Relaxed structures: ZrTe5

In a sheet of ZrTe5, every Zr atom was replaced by Sn or Hf. Each began in the structure of ZrTe5, and the atoms and the in-plane lattice relaxed within its symmetry.

A sheet of ZrTe5, relaxed in PBEsol (VASP):
12
Lattice="3.9748 0 0 0 13.6357 0 0 0 18.2321" pbc="T T F"
Te 0 2.025 6.527
Te 0 4.793 6.527
Te 1.987 10.227 7.841
Zr 1.987 3.409 8.176
Te 0 7.71 8.519
Te 0 12.743 8.519
Te 1.987 0.892 9.713
Te 1.987 5.926 9.713
Zr 0 10.227 10.056
Te 0 3.409 10.391
Te 1.987 8.843 11.705
Te 1.987 11.611 11.705

A sheet of SnTe5, unstable to distortion according to a learned potential, relaxed in PBEsol (VASP):
12
Lattice="3.8357 0 0 0 12.7987 0 0 0 17.9668" pbc="T T F"
Te 0 1.837 5.359
Te 0 4.563 5.359
Sn 1.918 3.2 7.436
Te 1.918 9.599 7.713
Te 0 7.25 8.222
Te 0 11.948 8.222
Te 1.918 0.85 9.744
Te 1.918 5.549 9.744
Te 0 3.2 10.254
Sn 0 9.599 10.531
Te 1.918 8.236 12.608
Te 1.918 10.962 12.608

A sheet of HfTe5, relaxed in PBEsol (VASP):
12
Lattice="3.9516 0 0 0 13.6461 0 0 0 18.2543" pbc="T T F"
Te 0 2.025 6.573
Te 0 4.798 6.573
Te 1.976 10.235 7.852
Hf 1.976 3.412 8.204
Te 0 7.722 8.528
Te 0 12.747 8.528
Te 1.976 0.899 9.726
Te 1.976 5.924 9.726
Hf 0 10.235 10.05
Te 0 3.412 10.403
Te 1.976 8.848 11.681
Te 1.976 11.621 11.681
